Relaxed structures: MgLa2YO

In MgLa2YO, one O atom in 6 was replaced by N, F or S. All runs used one cell of 30 atoms, in which the atoms and the lattice relaxed.

MgLa2YO (P4/mmm), relaxed in HSE06:
{"group": "P4/mmm", "cell": {"a": 5.23, "c": 4.663}, "sites": [["La", "2e", 0, 0.5, 0.5], ["Mg", "1c", 0.5, 0.5, 0], ["O", "1b", 0, 0, 0.5], ["Y", "1a", 0, 0, 0]]}

MgLa2YO (P4/mmm), relaxed in HISS:
{"group": "P4/mmm", "cell": {"a": 5.276, "c": 4.629}, "sites": [["La", "2e", 0, 0.5, 0.5], ["Mg", "1c", 0.5, 0.5, 0], ["O", "1b", 0, 0, 0.5], ["Y", "1a", 0, 0, 0]]}

N substituting for O in MgLa2YO (P4/mmm), 1 in 6, relaxed in r2SCAN:
{"group": "I4/mmm", "cell": {"a": 7.377, "c": 28.316}, "sites": [["La", "8h", 0.2464, 0.2464, 0.5], ["La", "16m", 0.25, 0.25, 0.1669], ["Mg", "4d", 0, 0.5, 0.25], ["Mg", "8g", 0, 0.5, 0.0841], ["N", "2b", 0, 0, 0.5], ["O", "2a", 0, 0, 0], ["O", "4e", 0, 0, 0.1662], ["O", "4e", 0, 0, 0.3323], ["Y", "4e", 0, 0, 0.083], ["Y", "4e", 0, 0, 0.2496], ["Y", "4e", 0, 0, 0.4167]]}

N substituting for O in MgLa2YO (P4/mmm), 1 in 6, relaxed in PBEsol:
{"group": "I4/mmm", "cell": {"a": 7.249, "c": 28.042}, "sites": [["La", "8h", 0.2469, 0.2469, 0.5], ["La", "16m", 0.2499, 0.2499, 0.1669], ["Mg", "4d", 0, 0.5, 0.25], ["Mg", "8g", 0, 0.5, 0.084], ["N", "2b", 0, 0, 0.5], ["O", "2a", 0, 0, 0], ["O", "4e", 0, 0, 0.1663], ["O", "4e", 0, 0, 0.3324], ["Y", "4e", 0, 0, 0.0831], ["Y", "4e", 0, 0, 0.2496], ["Y", "4e", 0, 0, 0.4167]]}

N substituting for O in MgLa2YO (P4/mmm), 1 in 6, relaxed in HSE06:
{"group": "I4/mmm", "cell": {"a": 7.414, "c": 28.02}, "sites": [["La", "8h", 0.2455, 0.2455, 0.5], ["La", "16m", 0.25, 0.25, 0.3331], ["Mg", "4d", 0, 0.5, 0.25], ["Mg", "8g", 0, 0.5, 0.084], ["N", "2b", 0, 0, 0.5], ["O", "2a", 0, 0, 0], ["O", "4e", 0, 0, 0.1661], ["O", "4e", 0, 0, 0.3322], ["Y", "4e", 0, 0, 0.0829], ["Y", "4e", 0, 0, 0.2496], ["Y", "4e", 0, 0, 0.4165]]}

N substituting for O in MgLa2YO (P4/mmm), 1 in 6, relaxed in HISS:
{"group": "I4/mmm", "cell": {"a": 7.478, "c": 27.815}, "sites": [["La", "8h", 0.2454, 0.2454, 0.5], ["La", "16m", 0.2499, 0.2499, 0.3331], ["Mg", "4d", 0, 0.5, 0.25], ["Mg", "8g", 0, 0.5, 0.084], ["N", "2b", 0, 0, 0.5], ["O", "2a", 0, 0, 0], ["O", "4e", 0, 0, 0.1661], ["O", "4e", 0, 0, 0.3321], ["Y", "4e", 0, 0, 0.0829], ["Y", "4e", 0, 0, 0.2496], ["Y", "4e", 0, 0, 0.4166]]}

F substituting for O in MgLa2YO (P4/mmm), 1 in 6, relaxed in r2SCAN:
{"group": "I4/mmm", "cell": {"a": 7.374, "c": 28.382}, "sites": [["F", "2b", 0, 0, 0.5], ["La", "8h", 0.2435, 0.2435, 0], ["La", "16m", 0.2494, 0.2494, 0.1671], ["Mg", "4d", 0, 0.5, 0.25], ["Mg", "8g", 0, 0.5, 0.0834], ["O", "2a", 0, 0, 0], ["O", "4e", 0, 0, 0.1669], ["O", "4e", 0, 0, 0.3326], ["Y", "4e", 0, 0, 0.0842], ["Y", "4e", 0, 0, 0.25], ["Y", "4e", 0, 0, 0.4129]]}

F substituting for O in MgLa2YO (P4/mmm), 1 in 6, relaxed in PBEsol:
{"group": "I4/mmm", "cell": {"a": 7.25, "c": 28.089}, "sites": [["F", "2b", 0, 0, 0.5], ["La", "8h", 0.2438, 0.2438, 0], ["La", "16m", 0.2496, 0.2496, 0.1671], ["Mg", "4d", 0, 0.5, 0.25], ["Mg", "8g", 0, 0.5, 0.0834], ["O", "2a", 0, 0, 0], ["O", "4e", 0, 0, 0.1669], ["O", "4e", 0, 0, 0.3326], ["Y", "4e", 0, 0, 0.0842], ["Y", "4e", 0, 0, 0.25], ["Y", "4e", 0, 0, 0.4132]]}

F substituting for O in MgLa2YO (P4/mmm), 1 in 6, relaxed in HSE06:
{"group": "I4/mmm", "cell": {"a": 7.409, "c": 28.135}, "sites": [["F", "2b", 0, 0, 0.5], ["La", "8h", 0.2421, 0.2421, 0], ["La", "16m", 0.249, 0.249, 0.1673], ["Mg", "4d", 0, 0.5, 0.25], ["Mg", "8g", 0, 0.5, 0.0837], ["O", "2a", 0, 0, 0], ["O", "4e", 0, 0, 0.1671], ["O", "4e", 0, 0, 0.3327], ["Y", "4e", 0, 0, 0.0843], ["Y", "4e", 0, 0, 0.2501], ["Y", "4e", 0, 0, 0.4124]]}

F substituting for O in MgLa2YO (P4/mmm), 1 in 6, relaxed in HISS:
{"group": "I4/mmm", "cell": {"a": 7.463, "c": 27.993}, "sites": [["F", "2b", 0, 0, 0.5], ["La", "8h", 0.2424, 0.2424, 0], ["La", "16m", 0.2488, 0.2488, 0.1673], ["Mg", "4d", 0, 0.5, 0.25], ["Mg", "8g", 0, 0.5, 0.0837], ["O", "2a", 0, 0, 0], ["O", "4e", 0, 0, 0.1671], ["O", "4e", 0, 0, 0.3327], ["Y", "4e", 0, 0, 0.0842], ["Y", "4e", 0, 0, 0.2501], ["Y", "4e", 0, 0, 0.4126]]}

S substituting for O in MgLa2YO (P4/mmm), 1 in 6, relaxed in r2SCAN:
{"group": "I4/mmm", "cell": {"a": 7.467, "c": 28.758}, "sites": [["La", "8h", 0.2374, 0.2374, 0], ["La", "16m", 0.2486, 0.2486, 0.1689], ["Mg", "4d", 0, 0.5, 0.25], ["Mg", "8g", 0, 0.5, 0.0857], ["O", "2a", 0, 0, 0], ["O", "4e", 0, 0, 0.167], ["O", "4e", 0, 0, 0.3291], ["S", "2b", 0, 0, 0.5], ["Y", "4e", 0, 0, 0.0864], ["Y", "4e", 0, 0, 0.2492], ["Y", "4e", 0, 0, 0.4085]]}

S substituting for O in MgLa2YO (P4/mmm), 1 in 6, relaxed in PBEsol:
{"group": "I4/mmm", "cell": {"a": 7.343, "c": 28.443}, "sites": [["La", "8h", 0.2378, 0.2378, 0], ["La", "16m", 0.2487, 0.2487, 0.1687], ["Mg", "4d", 0, 0.5, 0.25], ["Mg", "8g", 0, 0.5, 0.0855], ["O", "2a", 0, 0, 0], ["O", "4e", 0, 0, 0.1669], ["O", "4e", 0, 0, 0.3292], ["S", "2b", 0, 0, 0.5], ["Y", "4e", 0, 0, 0.0861], ["Y", "4e", 0, 0, 0.2491], ["Y", "4e", 0, 0, 0.4089]]}

S substituting for O in MgLa2YO (P4/mmm), 1 in 6, relaxed in HSE06:
{"group": "I4/mmm", "cell": {"a": 7.488, "c": 28.542}, "sites": [["La", "8h", 0.2382, 0.2382, 0], ["La", "16m", 0.2484, 0.2484, 0.169], ["Mg", "4d", 0, 0.5, 0.25], ["Mg", "8g", 0, 0.5, 0.0858], ["O", "2a", 0, 0, 0], ["O", "4e", 0, 0, 0.1669], ["O", "4e", 0, 0, 0.3289], ["S", "2b", 0, 0, 0.5], ["Y", "4e", 0, 0, 0.0863], ["Y", "4e", 0, 0, 0.2492], ["Y", "4e", 0, 0, 0.4084]]}

S substituting for O in MgLa2YO (P4/mmm), 1 in 6, relaxed in HISS:
{"group": "I4/mmm", "cell": {"a": 7.532, "c": 28.445}, "sites": [["La", "8h", 0.2385, 0.2385, 0], ["La", "16m", 0.2484, 0.2484, 0.1691], ["Mg", "4d", 0, 0.5, 0.25], ["Mg", "8g", 0, 0.5, 0.0857], ["O", "2a", 0, 0, 0], ["O", "4e", 0, 0, 0.1669], ["O", "4e", 0, 0, 0.3287], ["S", "2b", 0, 0, 0.5], ["Y", "4e", 0, 0, 0.0862], ["Y", "4e", 0, 0, 0.2491], ["Y", "4e", 0, 0, 0.4082]]}
